Relaxed structures: LaLu3S4F4

In LaLu3S4F4, every S atom was replaced by O, Se or Te. Each began in the structure of LaLu3S4F4, and the atoms and the lattice relaxed within its symmetry.

LaLu3S4F4 (Imm2), relaxed in r2SCAN+D3(BJ)-ATM (our DFT code):
{"group": "Imm2", "cell": {"a": 3.926, "b": 15.083, "c": 6.792}, "sites": [["F", "2a", 0, 0, 0.6446], ["F", "2b", 0, 0.5, 0.6843], ["F", "4d", 0, 0.2555, 0.3342], ["La", "2b", 0, 0.5, 0.3329], ["Lu", "2a", 0, 0, 0.3272], ["Lu", "4d", 0, 0.2506, 0.6664], ["S", "4d", 0, 0.1268, 0.014], ["S", "4d", 0, 0.3692, 0.9909]]}

LaLu3S4F4 (Imm2), relaxed in vdW-DF-cx (SIESTA):
{"group": "Imm2", "cell": {"a": 3.944, "b": 14.854, "c": 6.835}, "sites": [["F", "2a", 0, 0, 0.6481], ["F", "2b", 0, 0.5, 0.6819], ["F", "4d", 0, 0.257, 0.3338], ["La", "2b", 0, 0.5, 0.334], ["Lu", "2a", 0, 0, 0.3283], ["Lu", "4d", 0, 0.2502, 0.6657], ["S", "4d", 0, 0.1272, 0.0156], ["S", "4d", 0, 0.3697, 0.9888]]}

LaLu3O4F4 (Imm2), unstable to distortion according to a learned potential, relaxed in PBEsol (our DFT code):
{"group": "Imm2", "cell": {"a": 3.3, "b": 12.155, "c": 8.093}, "sites": [["F", "2a", 0, 0, 0.683], ["F", "2b", 0, 0.5, 0.6901], ["F", "4d", 0, 0.315, 0.2581], ["La", "2b", 0, 0.5, 0.4063], ["Lu", "2a", 0, 0, 0.413], ["Lu", "4d", 0, 0.2962, 0.6864], ["O", "4d", 0, 0.1304, 0.0428], ["O", "4d", 0, 0.3746, 0.9166]]}

LaLu3O4F4 (Imm2), unstable to distortion according to a learned potential, relaxed in r2SCAN+D3(BJ)-ATM (our DFT code):
{"group": "Imm2", "cell": {"a": 3.316, "b": 12.204, "c": 8.023}, "sites": [["F", "2a", 0, 0, 0.3201], ["F", "2b", 0, 0.5, 0.3089], ["F", "4d", 0, 0.3163, 0.7392], ["La", "2b", 0, 0.5, 0.5948], ["Lu", "2a", 0, 0, 0.5934], ["Lu", "4d", 0, 0.293, 0.3146], ["O", "4d", 0, 0.1313, 0.9546], ["O", "4d", 0, 0.3733, 0.0829]]}

LaLu3Se4F4 (Imm2), relaxed in r2SCAN (our DFT code):
{"group": "Imm2", "cell": {"a": 3.994, "b": 16.002, "c": 6.904}, "sites": [["F", "2a", 0, 0, 0.6432], ["F", "2b", 0, 0.5, 0.6857], ["F", "4d", 0, 0.2534, 0.3345], ["La", "2b", 0, 0.5, 0.3321], ["Lu", "2a", 0, 0, 0.3282], ["Lu", "4d", 0, 0.2495, 0.6667], ["Se", "4d", 0, 0.1272, 0.0112], ["Se", "4d", 0, 0.3696, 0.9929]]}

LaLu3Se4F4 (Imm2), relaxed in PBEsol (our DFT code):
{"group": "Imm2", "cell": {"a": 3.964, "b": 15.804, "c": 6.856}, "sites": [["F", "2a", 0, 0, 0.354], ["F", "2b", 0, 0.5, 0.3161], ["F", "4d", 0, 0.2534, 0.6658], ["La", "2b", 0, 0.5, 0.6672], ["Lu", "2a", 0, 0, 0.6709], ["Lu", "4d", 0, 0.2493, 0.3334], ["Se", "4d", 0, 0.1275, 0.9886], ["Se", "4d", 0, 0.3701, 0.0081]]}

LaLu3Se4F4 (Imm2), relaxed in r2SCAN+D3(BJ)-ATM (our DFT code):
{"group": "Imm2", "cell": {"a": 3.982, "b": 15.927, "c": 6.886}, "sites": [["F", "2a", 0, 0, 0.6436], ["F", "2b", 0, 0.5, 0.6855], ["F", "4d", 0, 0.2534, 0.3344], ["La", "2b", 0, 0.5, 0.3323], ["Lu", "2a", 0, 0, 0.3284], ["Lu", "4d", 0, 0.2494, 0.6668], ["Se", "4d", 0, 0.1273, 0.0113], ["Se", "4d", 0, 0.3697, 0.9926]]}

LaLu3Te4F4 (Imm2), relaxed in PBEsol (our DFT code):
{"group": "Imm2", "cell": {"a": 4.059, "b": 17.35, "c": 7.021}, "sites": [["F", "2a", 0, 0, 0.6449], ["F", "2b", 0, 0.5, 0.6853], ["F", "4d", 0, 0.2519, 0.3343], ["La", "2b", 0, 0.5, 0.332], ["Lu", "2a", 0, 0, 0.3308], ["Lu", "4d", 0, 0.2486, 0.6669], ["Te", "4d", 0, 0.128, 0.0093], ["Te", "4d", 0, 0.3706, 0.993]]}

LaLu3Te4F4 (Imm2), relaxed in r2SCAN+D3(BJ)-ATM (our DFT code):
{"group": "Imm2", "cell": {"a": 4.088, "b": 17.48, "c": 7.07}, "sites": [["F", "2a", 0, 0, 0.6419], ["F", "2b", 0, 0.5, 0.6876], ["F", "4d", 0, 0.252, 0.3345], ["La", "2b", 0, 0.5, 0.3313], ["Lu", "2a", 0, 0, 0.3302], ["Lu", "4d", 0, 0.2486, 0.6668], ["Te", "4d", 0, 0.1277, 0.0092], ["Te", "4d", 0, 0.3701, 0.9939]]}

LaLu3Te4F4 (Imm2), relaxed in vdW-DF-cx (SIESTA):
{"group": "Imm2", "cell": {"a": 4.096, "b": 17.315, "c": 7.094}, "sites": [["F", "2a", 0, 0, 0.646], ["F", "2b", 0, 0.5, 0.6842], ["F", "4d", 0, 0.252, 0.334], ["La", "2b", 0, 0.5, 0.3322], ["Lu", "2a", 0, 0, 0.331], ["Lu", "4d", 0, 0.2483, 0.6665], ["Te", "4d", 0, 0.1283, 0.0099], ["Te", "4d", 0, 0.3707, 0.9928]]}

LaLu3Se4F4 (Imm2), held on the lattice of LaLu3S4F4, relaxed in r2SCAN (our DFT code):
{"group": "Imm2", "cell": {"a": 3.936, "b": 15.156, "c": 6.807}, "sites": [["F", "2a", 0, 0, 0.647], ["F", "2b", 0, 0.5, 0.6829], ["F", "4d", 0, 0.2544, 0.3341], ["La", "2b", 0, 0.5, 0.3334], ["Lu", "2a", 0, 0, 0.3297], ["Lu", "4d", 0, 0.2485, 0.6667], ["Se", "4d", 0, 0.1282, 0.0125], ["Se", "4d", 0, 0.3706, 0.9901]]}

LaLu3Se4F4 (Imm2), held on the lattice of LaLu3S4F4, relaxed in PBEsol (our DFT code):
{"group": "Imm2", "cell": {"a": 3.909, "b": 14.936, "c": 6.768}, "sites": [["F", "2a", 0, 0, 0.6492], ["F", "2b", 0, 0.5, 0.6814], ["F", "4d", 0, 0.2547, 0.3339], ["La", "2b", 0, 0.5, 0.3338], ["Lu", "2a", 0, 0, 0.3302], ["Lu", "4d", 0, 0.2481, 0.6666], ["Se", "4d", 0, 0.1284, 0.013], ["Se", "4d", 0, 0.371, 0.9891]]}

LaLu3Se4F4 (Imm2), held on the lattice of LaLu3S4F4, relaxed in r2SCAN+D3(BJ)-ATM (our DFT code):
{"group": "Imm2", "cell": {"a": 3.926, "b": 15.083, "c": 6.792}, "sites": [["F", "2a", 0, 0, 0.6473], ["F", "2b", 0, 0.5, 0.6827], ["F", "4d", 0, 0.2545, 0.3341], ["La", "2b", 0, 0.5, 0.3335], ["Lu", "2a", 0, 0, 0.3297], ["Lu", "4d", 0, 0.2484, 0.6667], ["Se", "4d", 0, 0.1283, 0.0127], ["Se", "4d", 0, 0.3707, 0.9899]]}
